Relaxed structures: GaB2As2Sb

One point defect at a time was put into GaB2As2Sb: As vacancy; F interstitial. The perfect cell has 30 atoms. Its lattice was held, and the atoms relaxed.

GaB2As2Sb (Cm), relaxed in r2SCAN:
{"group": "Cm", "cell": {"a": 6.395, "b": 11.187, "c": 3.641, "beta": 124.7}, "sites": [["As", "4b", 0.0194, 0.3136, 0.0194], ["B", "4b", 0.2408, 0.3192, 0.7408], ["Ga", "2a", 0.2825, 0, 0.7827], ["Sb", "2a", 0.4469, 0.5, 0.9468]]}

GaB2As2Sb (Cm), relaxed in PBEsol:
{"group": "Cm", "cell": {"a": 6.323, "b": 11.309, "c": 3.529, "beta": 123.93}, "sites": [["As", "4b", 0.0197, 0.3114, 0.02], ["B", "4b", 0.2408, 0.3179, 0.7412], ["Ga", "2a", 0.2953, 0, 0.7947], ["Sb", "2a", 0.4337, 0.5, 0.933]]}

A neutral F interstitial in GaB2As2Sb (Cm), 30-atom cell, relaxed in r2SCAN:
31
Lattice="5.4613 5.5936 2.6288 5.4613 -5.5936 2.6288 7.2817 0 -5.2576" pbc="T T T"
Ga 9.116 -0.035 -3.768
Ga 5.454 -0.035 -3.737
As 9.103 -2.134 -2.553
As 12.751 -2.116 -2.552
As 12.751 2.045 -2.552
As 9.103 2.063 -2.553
B 7.303 -2.056 -1.376
B 10.928 -2.068 -1.428
B 14.554 -2.064 -1.386
B 7.303 1.985 -1.376
B 10.928 1.997 -1.428
B 14.554 1.993 -1.386
Sb 10.922 -0.035 -0.438
Sb 3.653 -0.035 -0.323
Sb 7.302 -0.035 -0.32
Sb 14.573 -0.035 -0.311
As 7.33 -3.519 0.099
As 10.938 -3.516 0.093
As 7.33 3.448 0.099
As 10.938 3.445 0.093
B 5.478 -3.594 1.277
B 9.118 -3.587 1.259
B 5.478 3.523 1.277
B 9.118 3.516 1.259
Ga 5.477 -0.035 1.472
Ga 9.16 -0.035 1.502
Ga 12.709 -0.035 1.493
F 10.941 -0.035 2.398
As 9.082 -2.142 2.738
As 9.082 2.071 2.738
Sb 10.919 -0.035 4.988

A neutral F interstitial in GaB2As2Sb (Cm), 30-atom cell, relaxed in PBEsol:
31
Lattice="5.2935 5.6544 2.6232 5.2935 -5.6544 2.6232 7.058 0 -5.2464" pbc="T T T"
Ga 5.26 -0.036 -3.665
Ga 8.859 -0.036 -3.701
As 12.357 -2.168 -2.551
As 12.357 2.097 -2.551
As 8.821 -2.177 -2.544
As 8.821 2.105 -2.544
B 7.072 -2.098 -1.375
B 10.592 -2.099 -1.416
B 14.104 -2.107 -1.383
B 7.072 2.027 -1.375
B 10.592 2.028 -1.416
B 14.104 2.035 -1.383
Sb 10.584 -0.036 -0.46
Sb 3.553 -0.036 -0.378
Sb 7.06 -0.036 -0.402
Sb 14.145 -0.036 -0.399
As 7.105 -3.545 0.101
As 10.598 -3.529 0.091
As 7.105 3.473 0.101
As 10.598 3.457 0.091
B 5.309 -3.642 1.27
B 8.845 -3.611 1.264
B 8.845 3.539 1.264
B 5.309 3.57 1.27
Ga 5.316 -0.036 1.525
Ga 8.813 -0.036 1.535
Ga 12.391 -0.036 1.523
F 10.608 -0.036 2.397
As 8.806 -2.177 2.733
As 8.806 2.105 2.733
Sb 10.579 -0.036 4.962
